Relaxed structures: Ba2FeVO6

Biaxial strain was applied to Ba2FeVO6 in the (100) plane. Positive strain is tensile. The atoms and the rest of the lattice relaxed, so that the only stress is the imposed one.

Ba2FeVO6 (Pmm2), spin-polarized, unstable to distortion according to a learned potential, relaxed in PBEsol:
{"group": "Pmm2", "cell": {"a": 3.847, "b": 8.044, "c": 3.958}, "sites": [["Ba", "2h", 0.5, 0.259, 0.422], ["Fe", "1b", 0, 0.5, 0.9292], ["O", "1a", 0, 0, 0.4519], ["O", "1b", 0, 0.5, 0.4307], ["O", "1c", 0.5, 0, 0.9316], ["O", "1d", 0.5, 0.5, 0.9279], ["O", "2g", 0, 0.2275, 0.9398], ["V", "1a", 0, 0, 0.8849]]}

Ba2FeVO6 (Pmm2), -1.5% biaxial strain in the (100) plane, spin-polarized, relaxed in PBEsol:
{"group": "Pmm2", "cell": {"a": 3.887, "b": 7.923, "c": 3.898}, "sites": [["Ba", "2h", 0.5, 0.2571, 0.4242], ["Fe", "1b", 0, 0.5, 0.9306], ["O", "1a", 0, 0, 0.4446], ["O", "1b", 0, 0.5, 0.4319], ["O", "1c", 0.5, 0, 0.9242], ["O", "1d", 0.5, 0.5, 0.9287], ["O", "2g", 0, 0.2313, 0.9392], ["V", "1a", 0, 0, 0.8934]]}

Ba2FeVO6 (Pmm2), -3% biaxial strain in the (100) plane, spin-polarized, relaxed in PBEsol:
{"group": "Pmm2", "cell": {"a": 3.928, "b": 7.803, "c": 3.839}, "sites": [["Ba", "2h", 0.5, 0.2559, 0.4259], ["Fe", "1b", 0, 0.5, 0.9308], ["O", "1a", 0, 0, 0.4374], ["O", "1b", 0, 0.5, 0.4312], ["O", "1c", 0.5, 0, 0.9237], ["O", "1d", 0.5, 0.5, 0.9289], ["O", "2g", 0, 0.2357, 0.9351], ["V", "1a", 0, 0, 0.9061]]}

Ba2FeVO6 (Pmm2), -4.5% biaxial strain in the (100) plane, spin-polarized, relaxed in PBEsol:
{"group": "Pmm2", "cell": {"a": 3.977, "b": 7.682, "c": 3.779}, "sites": [["Ba", "2h", 0.5, 0.2557, 0.4278], ["Fe", "1b", 0, 0.5, 0.9283], ["O", "1a", 0, 0, 0.4289], ["O", "1b", 0, 0.5, 0.4283], ["O", "1c", 0.5, 0, 0.9277], ["O", "1d", 0.5, 0.5, 0.9281], ["O", "2g", 0, 0.2405, 0.9284], ["V", "1a", 0, 0, 0.9263]]}

Ba2FeVO6 (Pmm2), -4.5% biaxial strain in the (100) plane, other dimensions held, spin-polarized, relaxed in PBEsol:
{"group": "Pmm2", "cell": {"a": 3.847, "b": 7.682, "c": 3.779}, "sites": [["Ba", "2h", 0.5, 0.2561, 0.428], ["Fe", "1b", 0, 0.5, 0.928], ["O", "1a", 0, 0, 0.428], ["O", "1b", 0, 0.5, 0.428], ["O", "1c", 0.5, 0, 0.928], ["O", "1d", 0.5, 0.5, 0.928], ["O", "2g", 0, 0.2407, 0.9279], ["V", "1a", 0, 0, 0.9283]]}
